Orthorhombic CdFe3O4 from first principles

CdFe3O4 was built from FeO (Fm-3m) by relaxing it anew from a structure of space group P42/mmc, then replacing 25% of the Fe by Cd in an ordered pattern.

How was it computed?
Structure relaxed by PBE in a DFT program. Relaxed separately: the machine-learned potential PET-OMat-S.

Computing times, on virtual CPUs of a shared Intel Xeon (Granite Rapids) server
Method | k-points | One run
PBE | 9×9×9 | 3.3 min on 2 CPUs
PET-OMat-S | n/a | under 1 s on 1 CPU
One run is the wall time to compute the 8-atom cell from scratch, at fixed geometry with those k-points, plus any analysis of its bands, orbitals and charges, which differs between methods.

The density of states is a broadened average over interpolated bands, and can be 20% or more from the value at the Fermi level itself. PBE often misses the gap of magnetic compounds like this one. Bulk CdFe3O4 was computed with parallel spins. At its relaxed geometry under PBE, the lower of two antiparallel starts ends about 115 meV per magnetic atom lower, so the moment, gap and stability given are not the ground state's.

What does the calculation predict?
Formation energy (eV/atom): PBE gives −0.878
Spin moment per atom (μB): PBE gives 1.16
Volume per atom (Å³): PBE gives 12.47, PET-OMat-S gives 13.64
Density of states within 0.4 eV of E_F (states/eV per atom): PBE gives 0.81

It has no band gap in PBE, and the states at the Fermi level are mainly Fe d.

What is known of its stability?
At 0 K, PET-OMat-S finds it unstable, with imaginary vibration in a supercell of 64 atoms (down to 66i cm⁻¹).

Where are the atoms?
The crystal is orthorhombic (Fmmm). Its primitive cell in JSON:
{"lattice_angstrom": [[-3.279, 2.9233, 0.0], [-3.279, -2.9233, 0.0], [3.279, 0.0, 5.204]], "species": ["O", "O", "O", "O", "Cd", "Fe", "Fe", "Fe"], "fractional": [[0.4182, 0.9182, 0.7463], [0.8281, 0.3281, 0.7463], [0.0818, 0.5818, 0.2537], [0.6719, 0.1719, 0.2537], [0.25, 0.75, 0.0], [0.75, 0.25, 0.0], [0.0, 0.0, 0.5], [0.5, 0.5, 0.5]]}